Relaxed structures: Ga3AlAs3Sb

In Ga3AlAs3Sb, every Sb atom was replaced by N, P or Bi. Each began in the structure of Ga3AlAs3Sb, and the atoms and the lattice relaxed within its symmetry.

Ga3AlAs3Sb (R3m), relaxed in r2SCAN (our DFT code):
{"group": "R3m", "cell": {"a": 4.093, "c": 40.188}, "sites": [["Al", "3a", 0, 0, 0.7461], ["As", "3a", 0, 0, 0.0601], ["As", "3a", 0, 0, 0.3124], ["As", "3a", 0, 0, 0.565], ["Ga", "3a", 0, 0, 0.2512], ["Ga", "3a", 0, 0, 0.5042], ["Ga", "3a", 0, 0, 0.9987], ["Sb", "3a", 0, 0, 0.8124]]}

Ga3AlAs3N (R3m), unstable to distortion according to a learned potential, relaxed in r2SCAN (our DFT code):
{"group": "R3m", "cell": {"a": 3.833, "c": 37.243}, "sites": [["Al", "3a", 0, 0, 0.7604], ["As", "3a", 0, 0, 0.0685], ["As", "3a", 0, 0, 0.3124], ["As", "3a", 0, 0, 0.5565], ["Ga", "3a", 0, 0, 0.0035], ["Ga", "3a", 0, 0, 0.2471], ["Ga", "3a", 0, 0, 0.4911], ["N", "3a", 0, 0, 0.8107]]}

Ga3AlAs3N (R3m), unstable to distortion according to a learned potential, relaxed in PBEsol (our DFT code):
{"group": "R3m", "cell": {"a": 3.824, "c": 37.293}, "sites": [["Al", "3a", 0, 0, 0.7607], ["As", "3a", 0, 0, 0.0683], ["As", "3a", 0, 0, 0.3122], ["As", "3a", 0, 0, 0.5563], ["Ga", "3a", 0, 0, 0.0036], ["Ga", "3a", 0, 0, 0.247], ["Ga", "3a", 0, 0, 0.4908], ["N", "3a", 0, 0, 0.811]]}

Ga3AlAs3N (R3m), unstable to distortion according to a learned potential, relaxed in HSE06 (our DFT code):
{"group": "R3m", "cell": {"a": 3.838, "c": 37.286}, "sites": [["Al", "3a", 0, 0, 0.7605], ["As", "3a", 0, 0, 0.0686], ["As", "3a", 0, 0, 0.3124], ["As", "3a", 0, 0, 0.5563], ["Ga", "3a", 0, 0, 0.0035], ["Ga", "3a", 0, 0, 0.247], ["Ga", "3a", 0, 0, 0.4909], ["N", "3a", 0, 0, 0.8106]]}

Ga3AlAs3N (R3m), unstable to distortion according to a learned potential, relaxed in LDA (CP2K):
{"group": "R3m", "cell": {"a": 3.797, "c": 37.027}, "sites": [["Al", "3a", 0, 0, 0.7607], ["As", "3a", 0, 0, 0.0685], ["As", "3a", 0, 0, 0.3123], ["As", "3a", 0, 0, 0.5563], ["Ga", "3a", 0, 0, 0.0037], ["Ga", "3a", 0, 0, 0.247], ["Ga", "3a", 0, 0, 0.4908], ["N", "3a", 0, 0, 0.8108]]}

Ga3AlAs3P (R3m), relaxed in r2SCAN (our DFT code):
{"group": "R3m", "cell": {"a": 3.972, "c": 38.908}, "sites": [["Al", "3a", 0, 0, 0.2484], ["As", "3a", 0, 0, 0.4385], ["As", "3a", 0, 0, 0.6876], ["As", "3a", 0, 0, 0.9364], ["Ga", "3a", 0, 0, 0.5016], ["Ga", "3a", 0, 0, 0.7505], ["Ga", "3a", 0, 0, 0.9995], ["P", "3a", 0, 0, 0.1875]]}

Ga3AlAs3P (R3m), relaxed in PBEsol (our DFT code):
{"group": "R3m", "cell": {"a": 3.967, "c": 38.856}, "sites": [["Al", "3a", 0, 0, 0.2483], ["As", "3a", 0, 0, 0.4386], ["As", "3a", 0, 0, 0.6876], ["As", "3a", 0, 0, 0.9364], ["Ga", "3a", 0, 0, 0.5017], ["Ga", "3a", 0, 0, 0.7506], ["Ga", "3a", 0, 0, 0.9995], ["P", "3a", 0, 0, 0.1873]]}

Ga3AlAs3P (R3m), relaxed in HSE06 (our DFT code):
{"group": "R3m", "cell": {"a": 3.981, "c": 38.989}, "sites": [["Al", "3a", 0, 0, 0.7517], ["As", "3a", 0, 0, 0.0637], ["As", "3a", 0, 0, 0.3125], ["As", "3a", 0, 0, 0.5614], ["Ga", "3a", 0, 0, 0.0006], ["Ga", "3a", 0, 0, 0.2495], ["Ga", "3a", 0, 0, 0.4983], ["P", "3a", 0, 0, 0.8125]]}

Ga3AlAs3P (R3m), relaxed in LDA (CP2K):
{"group": "R3m", "cell": {"a": 3.939, "c": 38.588}, "sites": [["Al", "3a", 0, 0, 0.2484], ["As", "3a", 0, 0, 0.4386], ["As", "3a", 0, 0, 0.6876], ["As", "3a", 0, 0, 0.9363], ["Ga", "3a", 0, 0, 0.5017], ["Ga", "3a", 0, 0, 0.7506], ["Ga", "3a", 0, 0, 0.9994], ["P", "3a", 0, 0, 0.1875]]}

Ga3AlAs3Bi (R3m), relaxed in PBEsol (our DFT code):
{"group": "R3m", "cell": {"a": 4.114, "c": 40.639}, "sites": [["Al", "3a", 0, 0, 0.7443], ["As", "3a", 0, 0, 0.0589], ["As", "3a", 0, 0, 0.3124], ["As", "3a", 0, 0, 0.5663], ["Bi", "3a", 0, 0, 0.8118], ["Ga", "3a", 0, 0, 0.2519], ["Ga", "3a", 0, 0, 0.5064], ["Ga", "3a", 0, 0, 0.998]]}

Ga3AlAs3Bi (R3m), relaxed in HSE06 (our DFT code):
{"group": "R3m", "cell": {"a": 4.129, "c": 40.679}, "sites": [["Al", "3a", 0, 0, 0.2553], ["As", "3a", 0, 0, 0.434], ["As", "3a", 0, 0, 0.6875], ["As", "3a", 0, 0, 0.9408], ["Bi", "3a", 0, 0, 0.1881], ["Ga", "3a", 0, 0, 0.0017], ["Ga", "3a", 0, 0, 0.4942], ["Ga", "3a", 0, 0, 0.7483]]}

Ga3AlAs3Bi (R3m), relaxed in LDA (CP2K):
{"group": "R3m", "cell": {"a": 4.085, "c": 40.226}, "sites": [["Al", "3a", 0, 0, 0.7446], ["As", "3a", 0, 0, 0.0592], ["As", "3a", 0, 0, 0.3125], ["As", "3a", 0, 0, 0.5661], ["Bi", "3a", 0, 0, 0.812], ["Ga", "3a", 0, 0, 0.2517], ["Ga", "3a", 0, 0, 0.5059], ["Ga", "3a", 0, 0, 0.9981]]}
